Crystal record: MgPb7SSe7 (P3m1)

MgPb7SSe7 was modelled from MgCd7SSe7 (P3m1; itself made from CdSe by substitution) by replacing Cd by Pb.

Method
Structure relaxed by r2SCAN in our DFT code. Also run on that structure: the hybrid HSE06 (VASP).

Computing times, on virtual CPUs of a shared Intel Xeon server
Method | k-points | One run
r2SCAN (our DFT code) | 6×6×1 | 77 s on 2 CPUs
M05-2X (VASP) | 4×4×1 | not given
HSE06 (VASP) | 4×4×1 | not given
One run is the wall time to compute the 16-atom cell from scratch, at fixed geometry with those k-points, plus any analysis of its bands, orbitals and charges, which differs between methods.

The cell's proportions changed by 37% as it relaxed. A machine-learned potential finds that this structure, once disturbed, distorts and gains at least 75 meV per atom. Spin-orbit coupling is left out of the properties listed below, though the crystal holds Pb. The formation energy's elemental references include the S8 molecule.

Structure
The crystal is trigonal (P3m1). Its primitive cell in POSCAR format:
MgPb7SSe7
1.0
2.5553 -4.426 0
2.5553 4.426 0
0 0 24.3416
Mg S Se Pb
1 1 7 7
Direct
0 0 0.1105
0.6667 0.3333 0.3578
0 0 0.2225
0.6667 0.3333 0.1114
0 0 0.4796
0 0 0.7371
0.6667 0.3333 0.6083
0 0 0.9993
0.6667 0.3333 0.8622
0.6667 0.3333 0.2304
0 0 0.3553
0.6667 0.3333 0.4775
0 0 0.6086
0.6667 0.3333 0.7357
0 0 0.8632
0.6667 0.3333 0.9922

Properties
Method | Band gap (eV) | Formation energy (eV/atom) | Volume per atom (Å³) | Harmonic-mean electron mass (m_e)
r2SCAN | 1.49 | −0.637 | 34.41 | 0.643
HSE06 | 1.76 | n/a | n/a | n/a

In r2SCAN the valence edge is mainly Se p and Pb s; the conduction edge is mainly Pb p. M05-2X typically makes a semiconductor's gap 2.1 eV too wide. The hybrid M05-2X in the program VASP disagrees on the band gap, giving 3.92 eV. Local-orbital LDA in the program CP2K disagrees on the band gap, giving 0.99 eV. mBJ in the program VASP has no result, as it failed a test of convergence.

Stability
At 0 K, r2SCAN finds no imaginary vibration at the zone centre, though the machine-learned potential PET-MAD-S 1.6 finds it unstable against strain.